Computed properties of ScInAlN3 (Cm)

The starting structure is that of ScN (Fm-3m), with 1/3 of the Sc replaced by Al and 1/3 of the Sc replaced by In in one ordered arrangement.

Method
VASP relaxed the cell in PBEsol, with PBE PAW potentials (N, Al, Sc_sv, In_d), a 520 eV cutoff, Gaussian smearing of 0.02 eV. That geometry also served for the hybrid HSE06 (VASP). A copy was also relaxed with the machine-learned potential PET-MAD-S 1.6+D3(BJ).

Computing times, on virtual CPUs of a shared server
Method | k-points | One run
PBEsol (VASP) | 9×5×9 | 3.4 min on 6 CPUs
r2SCAN+rVV10 (VASP) | 9×5×9 | 11 min on 6 CPUs
HSE06 (VASP) | 5×3×5 | 34 min on 16 CPUs
PET-MAD-S 1.6+D3(BJ) | n/a | under 1 s on 1 CPU
One run is the wall time to compute the 12-atom cell from scratch, at fixed geometry with those k-points, plus any analysis of its bands, orbitals and charges, which differs between methods.

Structure
The crystal is monoclinic (Cm). Its primitive cell in fractional coordinates:
a, b, c = 3.112, 5.477, 8.292 Å; α, β, γ = 70.05°, 100.81°, 90°
N 0.9216 0.7389 0.8433
N 0.4128 0.2125 0.8256
N 0.2545 0.7669 0.509
N 0.07 0.2893 0.1401
N 0.7554 0.229 0.5109
N 0.5833 0.7343 0.1666
Al 0.5035 0.5267 0.007
Al 0.3323 0.9989 0.6645
Sc 0.9961 0.0056 0.9922
Sc 0.1696 0.4942 0.3392
In 0.8383 0.495 0.6767
In 0.6625 0.0087 0.325

Properties
Band gap (eV): PBEsol gives 1.64, HSE06 gives 2.87
Formation energy (eV/atom): PBEsol gives −0.969, PET-MAD-S 1.6+D3(BJ) gives −1.154
Volume per atom (Å³): PBEsol gives 10.85, PET-MAD-S 1.6+D3(BJ) gives 10.69
Harmonic-mean electron mass (m_e): PBEsol gives 0.463

In PBEsol the gap is indirect; the valence edge is mainly N p; the conduction edge is mainly Sc d.

Stability
At 0 K, PET-MAD-S 1.6+D3(BJ) finds it unstable against strain.